Computed properties of Ge4S3Te (R-3m)

The starting structure is that of Pb4S3Se (R-3m), with Pb replaced by Ge and Se replaced by Te.

How was it computed?
Structure relaxed by r2SCAN in our DFT code. Also run on that structure: the hybrid HSE06 (VASP). Relaxed separately: PBEsol (our DFT code) and the machine-learned potential PET-OMAD-S.

Computing times, on virtual CPUs of a shared Intel Xeon (Granite Rapids) server
Method | k-points | One run
r2SCAN (our DFT code) | 7×7×7 | 1.7 min on 1 CPU
r2SCAN (VASP) | 7×7×7 | not given
PBEsol (our DFT code) | 7×7×7 | 63 s on 1 CPU
r2SCAN+rVV10 (VASP) | 7×7×7 | not given
HSE06 (VASP) | 4×4×4 | not given
PET-OMAD-S | n/a | under 1 s on 1 CPU
One run is the wall time to compute the 8-atom cell from scratch, at fixed geometry with those k-points, plus any analysis of its bands, orbitals and charges, which differs between methods.

A machine-learned potential finds that this structure, once disturbed, distorts and gains at least 28 meV per atom. Spin-orbit coupling is left out of the properties listed below, though the crystal holds Te. The formation energy's elemental references include the S8 molecule.

Where are the atoms?
Trigonal, R-3m (No. 166, hexagonal axes), with a = 3.928 Å, c = 38.260 Å
S 6c (0, 0, 0.2457), 3b (0, 0, 1/2)
Ge 6c (0, 0, 0.1271), 6c (0, 0, 0.3815)
Te 3a (0, 0, 0)

What does the calculation predict?
Property | Method and value
Band gap (eV) | r2SCAN gives 0.16, HSE06 gives 0.35, PBEsol gives 0.00
Formation energy (eV/atom) | r2SCAN gives −0.088, PBEsol gives −0.213, PET-OMAD-S gives −0.209
Volume per atom (Å³) | r2SCAN gives 21.30, PBEsol gives 20.59, PET-OMAD-S gives 20.62
Bulk modulus (GPa) | PET-OMAD-S gives 65
Highest TO phonon at Γ (cm⁻¹) | PBEsol gives 245, PET-OMAD-S gives 243

The r2SCAN gap is so narrow that the bands may be crossed or inverted.

What is known of its stability?
The polar vibrations of monochalcogenides of Ge, Sn or Pb are sensitive to the pseudopotential, the basis and, with a narrow gap or none, the k-mesh. Under one functional, two programs can differ on them by tens of cm⁻¹, and even on whether the cell is stable, so a difference between methods needn't come from the functional. At 0 K, PBEsol finds it unstable, with imaginary vibration at the zone centre (down to 106i cm⁻¹).